Crystal record: Al2CuGeO5 (P3m1)

This crystal was built from Sc2ZnGeO5 (P3m1; itself made from Ge2Sb2Te5 by substitution) by replacing Zn by Cu, then replacing Sc by Al.

Structure relaxed by r2SCAN+rVV10 in the program VASP. Relaxed separately: rev-vdW-DF2 (VASP).

Computing times, on virtual CPUs of a shared Intel Xeon server
Method | k-points | One run
r2SCAN+rVV10 (VASP) | 11×11×3 | not given
rev-vdW-DF2 (VASP) | 11×11×3 | not given
PBEsol+DMFT (w2dynamics) | 18×18×4 | 8.2 min on 8 CPUs
One run is the wall time to compute the 9-atom cell from scratch, at fixed geometry with those k-points, plus any analysis of its bands, orbitals and charges, which differs between methods. DMFT's k-points and times are for primitive cells, which can have fewer atoms, and one run covers its bands and all the iterations of its loop.

A machine-learned potential finds that this structure, once disturbed, distorts and gains at least 147 meV per atom. The density of states is a broadened average over interpolated bands, and can be 20% or more from the value at the Fermi level itself.

Formation energy (eV/atom): r2SCAN+rVV10 gives −1.969, rev-vdW-DF2 gives −1.934
Volume per atom (Å³): r2SCAN+rVV10 gives 10.10, rev-vdW-DF2 gives 10.39
Density of states at E_F (states/eV per atom): r2SCAN+rVV10 gives 0.39, rev-vdW-DF2 gives 0.43

It has no band gap in r2SCAN+rVV10, and the states at the Fermi level are mainly Cu d and O p. Dynamical mean-field theory (PBEsol+DMFT in w2dynamics; U = 9.4 eV and J = 0.98 eV on Cu d; a static U of 8 eV on O p) describes the paramagnet at 600 K. Such results depend on U and J, and some true Mott insulators stay metals. The paramagnet is a Fermi liquid. It has a mass enhancement of 1.0 and no large unscreened d moment.

The crystal is trigonal, P3m1 (No. 156), with a = 2.928 Å, c = 12.244 Å. Its sites are O 1a (0, 0, 0.0026), 1c (2/3, 1/3, 0.7677), 1b (1/3, 2/3, 0.2255), 1b (1/3, 2/3, 0.6083), 1c (2/3, 1/3, 0.3854); Al 1a (0, 0, 0.6595), 1a (0, 0, 0.3305); Cu 1c (2/3, 1/3, 0.1234); Ge 1b (1/3, 2/3, 0.8971).